Relaxed structures: LaYS3

Films of LaYS3 were cut with (001), (010), (100) or (110) faces. Each has the bulk's composition, and bare surfaces. Indices refer to the conventional cell of the ordered crystal (P21/m). The in-plane lattice was held at the bulk's, and all atoms relaxed.

LaYS3 (P21/m), relaxed in HSE06:
{"group": "P2_1/m", "cell": {"a": 7.9, "b": 4.006, "c": 7.939, "beta": 94.83}, "sites": [["La", "2e", 0.2281, 0.75, 0.3761], ["S", "2e", 0.0264, 0.75, 0.6831], ["S", "2e", 0.3216, 0.25, 0.0921], ["S", "2e", 0.3876, 0.25, 0.6279], ["Y", "2e", 0.3267, 0.75, 0.852]]}

LaYS3 (P21/m), relaxed in PBEsol:
{"group": "P2_1/m", "cell": {"a": 7.823, "b": 3.964, "c": 7.837, "beta": 94.64}, "sites": [["La", "2e", 0.23, 0.75, 0.3753], ["S", "2e", 0.0262, 0.75, 0.6818], ["S", "2e", 0.3203, 0.25, 0.0949], ["S", "2e", 0.3868, 0.25, 0.6275], ["Y", "2e", 0.3259, 0.75, 0.8529]]}

LaYS3 (P21/m), relaxed in r2SCAN:
{"group": "P2_1/m", "cell": {"a": 7.937, "b": 4.015, "c": 7.957, "beta": 95.05}, "sites": [["La", "2e", 0.2281, 0.75, 0.3749], ["S", "2e", 0.0262, 0.75, 0.6838], ["S", "2e", 0.3214, 0.25, 0.0912], ["S", "2e", 0.387, 0.25, 0.6276], ["Y", "2e", 0.3269, 0.75, 0.8516]]}

The (001) surface of LaYS3 (P21/m), 15.6 Å film, relaxed in HSE06:
20
Lattice="7.9003 0 0 0 4.0062 0 0 0 26.6768" pbc="T T F"
S 3.605 1.002 6.381
S 0.16 3.005 6.598
La 6.265 1.002 7.144
Y 2.564 3.005 7.809
S 5.178 3.005 8.979
S 1.98 1.002 9.848
Y 4.557 1.002 10.756
S 6.912 1.002 11.913
La 0.947 3.005 12.153
S 3.98 3.005 12.467
S 1.996 1.002 14.21
La 5.029 1.002 14.524
S 6.965 3.005 14.764
Y 1.419 3.005 15.921
S 3.996 3.005 16.829
S 0.799 1.002 17.697
Y 3.412 1.002 18.868
La 7.612 3.005 19.533
S 5.817 1.002 20.079
S 2.372 3.005 20.296

The (001) surface of LaYS3 (P21/m), 15.6 Å film, relaxed in PBEsol:
20
Lattice="7.8234 0 0 0 3.9637 0 0 0 26.6768" pbc="T T F"
S 3.546 0.991 6.479
S 0.163 2.973 6.667
La 6.192 0.991 7.222
Y 2.517 2.973 7.909
S 5.132 2.973 9.035
S 1.918 0.991 9.914
Y 4.497 0.991 10.792
S 6.822 0.991 11.964
La 0.94 2.973 12.164
S 3.943 2.973 12.495
S 1.975 0.991 14.182
La 4.979 0.991 14.513
S 6.92 2.973 14.712
Y 1.421 2.973 15.885
S 4.001 2.973 16.763
S 0.786 0.991 17.642
Y 3.401 0.991 18.768
La 7.549 2.973 19.454
S 5.755 0.991 20.01
S 2.372 2.973 20.198

The (001) surface of LaYS3 (P21/m), 15.6 Å film, relaxed in r2SCAN:
20
Lattice="7.9365 0 0 0 4.0153 0 0 0 26.6768" pbc="T T F"
S 3.643 1.004 6.369
S 0.186 3.012 6.596
La 6.316 1.004 7.141
Y 2.595 3.012 7.797
S 5.216 3.012 8.978
S 2.003 1.004 9.836
Y 4.592 1.004 10.756
S 6.96 1.004 11.898
La 0.964 3.012 12.129
S 4.011 3.012 12.469
S 1.993 1.004 14.208
La 5.04 1.004 14.548
S 6.981 3.012 14.778
Y 1.412 3.012 15.92
S 4 3.012 16.841
S 0.787 1.004 17.699
Y 3.409 1.004 18.879
La 7.625 3.012 19.536
S 5.818 1.004 20.081
S 2.36 3.012 20.308

The (010) surface of LaYS3 (P21/m), 11.9 Å film, relaxed in HSE06:
30
Lattice="7.9388 -0.0114 0 -0.6535 7.8732 0 0 0 22.9095" pbc="T T F"
S 2.128 7.051 5.819
S 4.804 3.139 6.438
S 0.641 2.519 6.552
La 4.43 5.88 6.673
Y 0.823 5.086 6.821
La 2.923 1.741 8.084
Y 6.579 2.529 8.338
S 5.446 0.13 8.405
S 6.819 5.344 8.547
S 2.649 4.758 8.605
S 1.909 7.664 10.282
S 0.527 2.537 10.443
S 4.712 2.994 10.381
Y 0.763 5.303 10.613
La 4.488 6.094 10.622
La 2.797 1.768 12.287
Y 6.523 2.559 12.297
S 2.573 4.868 12.528
S 6.758 5.325 12.466
S 5.376 0.198 12.628
S 4.637 3.104 14.304
S 0.467 2.517 14.363
S 1.84 7.731 14.504
Y 0.707 5.332 14.572
La 4.363 6.12 14.825
Y 6.463 2.776 16.089
La 2.856 1.982 16.237
S 6.645 5.343 16.357
S 2.482 4.723 16.471
S 5.157 0.811 17.091

The (010) surface of LaYS3 (P21/m), 11.9 Å film, relaxed in PBEsol:
30
Lattice="7.837 0.0006 0 -0.6332 7.7977 0 0 0 22.9095" pbc="T T F"
S 2.078 7.147 5.998
S 4.712 3.158 6.485
S 0.614 2.583 6.564
La 4.37 5.878 6.731
Y 0.784 5.128 6.903
La 2.844 1.746 8.117
Y 6.482 2.546 8.355
S 5.364 0.166 8.462
S 2.613 4.739 8.644
S 6.688 5.341 8.619
S 1.896 7.597 10.292
S 0.552 2.514 10.412
S 4.641 2.98 10.381
Y 0.749 5.268 10.648
La 4.443 6.033 10.633
La 2.761 1.765 12.276
Y 6.455 2.531 12.262
S 2.563 4.818 12.528
S 6.652 5.284 12.497
S 5.307 0.201 12.618
S 0.516 2.457 14.29
S 4.591 3.06 14.265
S 1.84 7.632 14.447
Y 0.722 5.253 14.555
La 4.36 6.052 14.792
Y 6.42 2.671 16.007
La 2.834 1.92 16.179
S 6.589 5.215 16.346
S 2.492 4.64 16.424
S 5.126 0.651 16.912

The (010) surface of LaYS3 (P21/m), 11.9 Å film, relaxed in r2SCAN:
30
Lattice="7.9574 -0.0274 0 -0.6708 7.9082 0 0 0 22.9095" pbc="T T F"
S 2.122 7.125 5.858
S 4.796 3.155 6.423
S 0.626 2.544 6.535
La 4.442 5.908 6.666
Y 0.819 5.12 6.819
La 2.911 1.725 8.057
Y 6.58 2.536 8.328
S 5.465 0.128 8.405
S 6.827 5.36 8.543
S 2.647 4.776 8.6
S 1.891 7.693 10.28
S 0.515 2.544 10.435
S 4.715 2.994 10.378
Y 0.758 5.322 10.614
La 4.494 6.111 10.627
La 2.792 1.77 12.282
Y 6.529 2.559 12.295
S 2.572 4.887 12.531
S 6.772 5.337 12.475
S 5.395 0.188 12.629
S 4.639 3.105 14.309
S 0.46 2.521 14.366
S 1.821 7.753 14.505
Y 0.706 5.345 14.582
La 4.375 6.155 14.852
Y 6.467 2.761 16.091
La 2.844 1.972 16.244
S 6.661 5.336 16.374
S 2.491 4.726 16.487
S 5.165 0.756 17.051

The (100) surface of LaYS3 (P21/m), 15.6 Å film, relaxed in HSE06:
20
Lattice="4.0062 0 0 0 7.9389 0 0 0 26.8299" pbc="T T F"
S 3.005 2.687 6.376
Y 1.002 0.822 6.942
S 3.005 6.855 6.863
La 1.002 4.555 7.689
S 1.002 1.929 9.269
S 3.005 4.771 9.692
La 3.005 2.203 11.275
S 1.002 7.828 12.008
Y 3.005 5.918 12.05
S 1.002 4.097 12.528
S 3.005 1.916 14.302
Y 1.002 0.095 14.78
S 3.005 6.124 14.822
La 1.002 3.81 15.555
S 1.002 1.241 17.138
S 3.005 4.084 17.561
La 3.005 1.458 19.141
Y 3.005 5.191 19.887
S 1.002 7.097 19.967
S 1.002 3.326 20.454

The (100) surface of LaYS3 (P21/m), 15.6 Å film, relaxed in PBEsol:
20
Lattice="3.9637 0 0 0 7.837 0 0 0 26.8299" pbc="T T F"
S 2.973 2.642 6.452
S 2.973 6.735 6.949
Y 0.991 0.8 7.011
La 0.991 4.498 7.728
S 0.991 1.913 9.311
S 2.973 4.687 9.727
La 2.973 2.16 11.313
S 0.991 7.746 12.01
Y 2.973 5.846 12.057
S 0.991 4.04 12.529
S 2.973 1.896 14.301
Y 0.991 0.09 14.773
S 2.973 6.027 14.82
La 0.991 3.776 15.517
S 0.991 1.248 17.103
S 2.973 4.023 17.519
La 2.973 1.437 19.102
Y 2.973 5.135 19.819
S 0.991 7.037 19.881
S 0.991 3.293 20.378

The (100) surface of LaYS3 (P21/m), 15.6 Å film, relaxed in r2SCAN:
20
Lattice="4.0153 0 0 0 7.9574 0 0 0 26.8299" pbc="T T F"
S 3.012 2.714 6.352
S 3.012 6.892 6.841
Y 1.004 0.842 6.914
La 1.004 4.588 7.665
S 1.004 1.934 9.253
S 3.012 4.798 9.676
La 3.012 2.204 11.267
Y 3.012 5.932 12.047
S 1.004 7.843 12.001
S 1.004 4.106 12.521
S 3.012 1.92 14.309
Y 1.004 0.095 14.783
S 3.012 6.141 14.829
La 1.004 3.823 15.563
S 1.004 1.229 17.154
S 3.012 4.092 17.577
La 3.012 1.439 19.165
Y 3.012 5.184 19.916
S 1.004 7.092 19.989
S 1.004 3.313 20.478

The (110) surface of LaYS3 (P21/m), 10.6 Å film, relaxed in HSE06:
30
Lattice="7.9389 -0.0102 0 -0.6535 8.8339 0 0 0 23.1039" pbc="T T F"
S 0.755 1.853 6.616
S 4.818 2.562 6.876
S 4.825 7.691 7.043
La 3.02 0.563 7.775
Y 0.773 4.012 8.048
Y 6.605 0.971 8.066
La 4.43 5.149 8.119
S 1.83 6.395 8.334
S 2.639 2.987 9.468
S 6.817 3.414 9.692
S -0.08 8.83 10
S 4.713 0.504 10.208
S 4.71 5.837 10.765
La 2.136 7.276 11.311
Y 0.756 2.365 11.422
Y 5.886 8.037 11.682
La 4.506 3.127 11.793
S 1.931 4.566 12.339
S 2.581 1.065 12.896
S 6.721 1.572 13.104
S -0.176 6.989 13.412
S 4.002 7.415 13.636
S 4.812 4.007 14.77
Y 0.69 0.597 15.038
La 2.211 5.254 14.985
Y 5.868 6.391 15.056
La 4.275 1.006 15.329
S 1.816 2.711 16.06
S 1.823 7.841 16.228
S 5.886 8.549 16.488

The (110) surface of LaYS3 (P21/m), 10.6 Å film, relaxed in PBEsol:
30
Lattice="7.837 0.0006 0 -0.6332 8.7473 0 0 0 23.1039" pbc="T T F"
S 0.733 1.835 6.657
S 4.739 2.525 6.925
S 4.749 7.603 7.111
La 2.949 0.536 7.833
Y 6.511 0.958 8.114
Y 0.739 3.985 8.077
La 4.377 5.068 8.162
S 1.808 6.347 8.4
S 2.599 2.962 9.484
S 6.691 3.399 9.718
S 0.586 0.002 9.998
S 4.65 0.51 10.228
S 4.653 5.784 10.782
La 2.117 7.212 11.312
Y 0.734 2.351 11.426
Y 5.836 7.96 11.678
La 4.453 3.098 11.792
S 1.917 4.527 12.321
S 2.553 1.053 12.876
S 6.617 1.562 13.106
S -0.121 6.912 13.386
S 3.971 7.348 13.62
S 4.762 3.964 14.704
La 2.193 5.242 14.942
Y 0.693 0.605 14.99
Y 5.831 6.325 15.027
La 4.254 1.028 15.271
S 1.821 2.708 15.993
S 1.831 7.786 16.179
S 5.837 8.476 16.447

The (110) surface of LaYS3 (P21/m), 10.6 Å film, relaxed in r2SCAN:
30
Lattice="7.9574 -0.0244 0 -0.6708 8.8692 0 0 0 23.1039" pbc="T T F"
S 0.757 1.85 6.607
S 4.832 2.549 6.861
S 4.848 7.696 7.039
La 3.023 0.552 7.766
Y 0.773 4.025 8.033
Y 6.623 0.956 8.063
La 4.449 5.147 8.108
S 1.832 6.414 8.329
S 2.642 2.994 9.459
S 6.834 3.418 9.688
S -0.097 8.862 9.995
S 4.726 0.49 10.204
S 4.716 5.85 10.761
La 2.123 7.296 11.307
Y 0.754 2.374 11.42
Y 5.884 8.057 11.684
La 4.515 3.135 11.796
S 1.922 4.581 12.343
S 2.583 1.071 12.9
S 6.736 1.569 13.109
S -0.196 7.013 13.416
S 3.996 7.437 13.645
S 4.806 4.017 14.775
Y 0.686 0.606 15.041
La 2.189 5.284 14.996
Y 5.866 6.406 15.071
La 4.286 1.01 15.338
S 1.79 2.735 16.065
S 1.806 7.882 16.243
S 5.881 8.581 16.497
